Triclinic Ag2Au3Sn from first principles

This crystal was modelled from Au5Sn (R32) by replacing 40% of the Au by Ag in an ordered pattern.

Method
The DFT code relaxed the cell in r2SCAN, with the DFT code's soft PAW datasets, plane waves to 500 eV, Gaussian smearing of 0.1 eV. A copy was also relaxed with PBEsol and the machine-learned potential MACE-MPA-0.

Computing times, on virtual CPUs of a shared AMD EPYC server
Method | k-points | One run
r2SCAN | 8×8×8 | 4.4 min on 1 CPU
PBEsol | 8×8×8 | 2.8 min on 1 CPU
r2SCAN+SOC | 8×8×8 | 1.7 min on 6 CPUs
MACE-MPA-0 | n/a | under 1 s on 1 CPU
One run is the wall time to compute the 6-atom cell from scratch, at fixed geometry with those k-points, plus any analysis of its bands, orbitals and charges, which differs between methods.

The density of states is a broadened average over interpolated bands, and can be 20% or more from the value at the Fermi level itself.

Structure
The crystal is triclinic (P1). Its primitive cell in POSCAR format:
Ag2Au3Sn
1.0
2.5112 1.5182 4.8301
-2.5841 1.473 4.8829
-0.0756 -2.9467 4.8428
Sn Au Ag
1 3 2
Direct
0.5117 0.5011 0.4955
0.176 0.1616 0.1647
0.6619 0.3332 0.0061
0.9924 0.6712 0.333
0.8374 0.8283 0.8246
0.3206 0.0046 0.6761

Properties
Property | Method and value
Formation energy (eV/atom) | r2SCAN gives −0.048, PBEsol gives −0.088, MACE-MPA-0 gives −0.062
Volume per atom (Å³) | r2SCAN gives 18.30, PBEsol gives 17.73, MACE-MPA-0 gives 18.96
Bulk modulus (GPa) | MACE-MPA-0 gives 88
Density of states within 0.4 eV of E_F (states/eV per atom) | r2SCAN gives 0.26, PBEsol gives 0.26

It has no band gap in r2SCAN.

Stability
At 0 K, r2SCAN finds no imaginary vibration at the zone centre. Its r2SCAN energy of mixing from Au5Sn and Ag5Sn in the R32 structure is −47 meV/atom.